Computed properties of K2ReICl5 (I4mm)

K2ReICl5 was built from K2ReBr6 (Fm-3m) by replacing Br by I, then replacing 83.3% of the I by Cl in an ordered pattern.

PBE: plane-wave DFT (GPAW), gave the structure
HSE06: hybrid DFT (VASP), at the PBE geometry
SevenNet-0: machine-learned potential, relaxed for itself

Computing times, on virtual CPUs of a shared server
Method | k-points | One run
PBE (GPAW) | 4×4×4 | 3 min on 2 CPUs
r2SCAN (VASP) | 4×4×4 | not given
HSE06 (VASP) | 2×2×2 | not given
SevenNet-0 | n/a | under 1 s on 1 CPU
One run is the wall time to compute the 9-atom cell from scratch, at fixed geometry with those k-points, plus any analysis of its bands, orbitals and charges, which differs between methods.

A machine-learned potential finds that this structure, once disturbed, distorts and gains at least 11 meV per atom. Spin-orbit coupling is left out of the properties listed below, though the crystal holds I and Re. The formation energy's elemental references include the I2 molecule. The spins were started parallel, and another order may lie lower.

The crystal is tetragonal (I4mm). Its primitive cell in JSON:
{"lattice_angstrom": [[-3.7046, -2.0691, 6.0004], [3.6443, -2.104, 5.951], [-0.0604, 4.2429, 6.0004]], "species": ["K", "K", "I", "Cl", "Cl", "Cl", "Cl", "Cl", "Re"], "fractional": [[0.2482, 0.2518, 0.2482], [0.7482, 0.7518, 0.7482], [0.2554, 0.7446, 0.2554], [0.2267, 0.7733, 0.7668], [0.7668, 0.7733, 0.2267], [0.7668, 0.2332, 0.2267], [0.2267, 0.2332, 0.7668], [0.7666, 0.2334, 0.7666], [0.9946, 0.0054, 0.9946]]}

Property | Method and value
Band gap (eV) | PBE gives 0.99, HSE06 gives 2.72
Formation energy (eV/atom) | PBE gives −1.224, SevenNet-0 gives −1.263
Spin moment per atom (μB) | PBE gives 0.33, HSE06 gives 0.33
Volume per atom (Å³) | PBE gives 30.92, SevenNet-0 gives 31.67

In PBE the conduction edge is mainly Re d.

At 0 K, SevenNet-0 finds it unstable, with imaginary vibration at the zone centre (down to 25i cm⁻¹).